Relaxed structures: TbHO2

Films of TbHO2 with (010) faces were cut to different thicknesses. Each has the bulk's composition, and bare surfaces. The in-plane lattice was held at the bulk's, and all atoms relaxed.

The (010) surface of TbHO2 (P21/m), 3.6 Å film, spin-polarized, relaxed in PBEsol (VASP):
8
Lattice="5.9734 0 0 -1.3709 4.0731 0 0 0 14.816" pbc="T T F"
H 3.613 3.682 5.352
O 4.178 3.903 6.11
O 1.444 2.877 6.594
Tb 1.55 0.643 6.837
Tb 3.052 3.43 7.979
O 3.159 1.196 8.222
O 0.425 0.17 8.706
H 0.989 0.391 9.464

The (010) surface of TbHO2 (P21/m), 7.3 Å film, spin-polarized, relaxed in PBEsol (VASP):
16
Lattice="5.9734 0 0 -1.3709 4.0731 0 0 0 18.4481" pbc="T T F"
H 3.532 3.302 5.603
O 4.222 3.554 6.243
O 1.409 2.914 6.543
Tb 1.426 0.708 6.688
Tb 2.912 3.41 8.179
O 2.875 1.089 8.3
H -0.199 1.967 8.375
O 0.022 1.023 8.512
O 4.58 3.05 9.936
H 4.802 2.106 10.073
O 1.728 2.984 10.149
Tb 1.69 0.663 10.269
Tb 3.176 3.365 11.76
O 3.194 1.159 11.905
O 0.38 0.519 12.205
H 1.071 0.771 12.845
